Relaxed structures: MoB2

Superlattices of MoB2 and WB2 were built with (0001) interfaces. Each has n planes of Mo and then n of W, and n was varied. Each stands free: its atoms and lattice relaxed, so the two kinds of layer share one in-plane lattice. The two pure crystals are given unstrained, in the same structure.

MoWB4 (R3m), 1 + 1 superlattice, relaxed in r2SCAN (VASP):
{"group": "R3m", "cell": {"a": 3.015, "c": 20.917}, "sites": [["B", "3a", 0, 0, 0.1816], ["B", "3a", 0, 0, 0.3321], ["B", "3a", 0, 0, 0.6678], ["B", "3a", 0, 0, 0.8181], ["Mo", "3a", 0, 0, 0.9243], ["W", "3a", 0, 0, 0.076]]}

MoWB4 (R3m), 1 + 1 superlattice, relaxed in PBEsol (VASP):
{"group": "R3m", "cell": {"a": 3.003, "c": 20.857}, "sites": [["B", "3a", 0, 0, 0.1819], ["B", "3a", 0, 0, 0.3319], ["B", "3a", 0, 0, 0.6677], ["B", "3a", 0, 0, 0.8181], ["Mo", "3a", 0, 0, 0.9244], ["W", "3a", 0, 0, 0.076]]}

MoWB4 (R-3m), 2 + 2 superlattice, relaxed in r2SCAN (VASP):
{"group": "R-3m", "cell": {"a": 3.013, "c": 41.867}, "sites": [["B", "6c", 0, 0, 0.084], ["B", "6c", 0, 0, 0.1591], ["B", "6c", 0, 0, 0.3408], ["B", "6c", 0, 0, 0.416], ["Mo", "6c", 0, 0, 0.2879], ["W", "6c", 0, 0, 0.212]]}

MoWB4 (R-3m), 2 + 2 superlattice, relaxed in PBEsol (VASP):
{"group": "R-3m", "cell": {"a": 3.001, "c": 41.746}, "sites": [["B", "6c", 0, 0, 0.0839], ["B", "6c", 0, 0, 0.159], ["B", "6c", 0, 0, 0.3409], ["B", "6c", 0, 0, 0.4159], ["Mo", "6c", 0, 0, 0.288], ["W", "6c", 0, 0, 0.2121]]}
